Relaxed structures: Hf6N2O

One point defect at a time was put into Hf6N2O: N vacancy; Hf vacancy. The perfect cell has 27 atoms. Its lattice was held, and the atoms relaxed.

A neutral N vacancy in Hf6N2O (P-31m), 27-atom cell, relaxed in r2SCAN:
{"group": "R32", "cell": {"a": 9.655, "c": 15.334}, "sites": [["Hf", "18f", 0.105, 0.5511, 0.7499], ["Hf", "18f", 0.1085, 0.2227, 0.7481], ["Hf", "18f", 0.1086, 0.2196, 0.4165], ["N", "6c", 0, 0, 0.3323], ["N", "9d", 0, 0.3368, 0], ["O", "9e", 0, 0.6615, 0.5]]}

A neutral N vacancy in Hf6N2O (P-31m), 27-atom cell, relaxed in PBEsol:
{"group": "R32", "cell": {"a": 9.582, "c": 15.255}, "sites": [["Hf", "18f", 0.1057, 0.5514, 0.7499], ["Hf", "18f", 0.1087, 0.2198, 0.4164], ["Hf", "18f", 0.1088, 0.2228, 0.7481], ["N", "6c", 0, 0, 0.3325], ["N", "9d", 0, 0.3364, 0], ["O", "9e", 0, 0.6623, 0.5]]}

A neutral Hf vacancy in Hf6N2O (P-31m), 27-atom cell, relaxed in r2SCAN:
26
Lattice="-2.787 -4.8273 5.1115 5.574 0 5.1115 -2.787 4.8273 5.1115" pbc="T T T"
Hf -1.834 -3.239 3.796
Hf 0.974 -1.623 3.827
Hf -1.85 0 3.82
Hf 3.642 0 3.764
Hf 0.974 1.623 3.827
Hf -1.834 3.239 3.796
O -0.01 0 5.144
Hf -0.885 -1.62 6.421
Hf 1.876 0 6.399
Hf -0.885 1.62 6.421
N -2.753 -1.71 7.625
N -2.753 1.71 7.625
N -0.004 -3.169 7.718
N 2.789 -1.621 7.665
N 2.789 1.621 7.665
N -0.004 3.169 7.718
Hf -1.842 0 8.819
Hf 0.961 -1.583 8.961
Hf 0.961 1.583 8.961
O -0.108 0 10.255
Hf 1.806 -3.249 11.499
Hf 1.882 0 11.542
Hf 1.806 3.249 11.499
Hf -0.985 -1.634 11.554
Hf -0.985 1.634 11.554
O -0.026 0 15.29

A neutral Hf vacancy in Hf6N2O (P-31m), 27-atom cell, relaxed in PBEsol:
26
Lattice="-2.766 -4.7909 5.0851 5.532 0 5.0851 -2.766 4.7909 5.0851" pbc="T T T"
Hf 3.62 0 3.738
Hf -1.823 -3.205 3.785
Hf 0.96 -1.608 3.795
Hf -1.834 0 3.798
Hf 0.96 1.608 3.795
Hf -1.823 3.205 3.785
O -0.005 0 5.105
Hf -0.891 -1.619 6.384
Hf 1.858 0 6.373
Hf -0.891 1.619 6.384
N -2.745 -1.666 7.596
N 2.77 -1.611 7.625
N 2.77 1.611 7.625
N -2.745 1.666 7.596
N -0.007 -3.147 7.673
N -0.007 3.147 7.673
Hf -1.822 0 8.786
Hf 0.959 -1.57 8.915
Hf 0.959 1.57 8.915
O -0.079 0 10.201
Hf 1.81 -3.224 11.444
Hf 1.81 3.224 11.444
Hf -0.978 -1.616 11.492
Hf 1.863 0 11.485
Hf -0.978 1.616 11.492
O -0.038 0 15.211
